Computed properties of WSbBi (C2/m)

WSbBi was built from MoSbBi (C2/m) by replacing Mo by W.

VASP relaxed the cell in r2SCAN+rVV10, with PBE PAW potentials (Sb, W_sv, Bi_d), a 450 eV cutoff, Gaussian smearing of 0.1 eV. That geometry also served for the hybrid HSE06 (VASP). A copy was also relaxed with rev-vdW-DF2 (VASP).

Computing times, on virtual CPUs of a shared Intel Xeon server
Method | k-points | One run
r2SCAN+rVV10 (VASP) | 11×11×3 | 3.1 min on 4 CPUs
rev-vdW-DF2 (VASP) | 11×11×3 | 3.3 min on 2 CPUs
TM (VASP) | 11×11×3 | 4 min on 2 CPUs
r2SCAN+rVV10 (VASP, second run) | 11×11×3 | 8.2 min on 1 CPU
HSE06 (VASP) | 10×10×2 | 14 min on 16 CPUs
One run is the wall time to compute the 6-atom cell from scratch, at fixed geometry with those k-points, plus any analysis of its bands, orbitals and charges, which differs between methods. HSE06 (VASP) takes its exact exchange from every second k-point along each axis.

To within 0.02 Å, the relaxed crystal has the higher symmetry I4/mmm. In a test of crystals so near a higher symmetry, about one in twenty had stopped over 1 meV per atom short of its minimum. HSE06 tends to make a metal's bands too wide and its moments too large, so a GGA is often nearer to measurement. The density of states is a broadened average over interpolated bands, and can be 20% or more from the value at the Fermi level itself.

The crystal is monoclinic (C2/m). Its primitive cell in JSON:
{"lattice_angstrom": [[2.2923, -2.2937, -0.075], [2.2923, 2.2937, -0.075], [-1.8067, 0.0, 14.5934]], "species": ["W", "W", "Sb", "Sb", "Bi", "Bi"], "fractional": [[0.2263, 0.2263, 0.4527], [0.7737, 0.7737, 0.5473], [0.3361, 0.3361, 0.6731], [0.6639, 0.6639, 0.3269], [0.0518, 0.0518, 0.1049], [0.9482, 0.9482, 0.8951]]}

Property | r2SCAN+rVV10 | HSE06 | rev-vdW-DF2
Formation energy (eV/atom) | 0.245 | n/a | 0.213
Volume per atom (Å³) | 25.47 | n/a | 25.32
Density of states at E_F (states/eV per atom) | 0.43 | 0.35 | 0.51

It has no band gap in r2SCAN+rVV10, and the states at the Fermi level are mainly W d and Bi p. It has none in HSE06 either.

In r2SCAN+rVV10 it is unstable against its elements.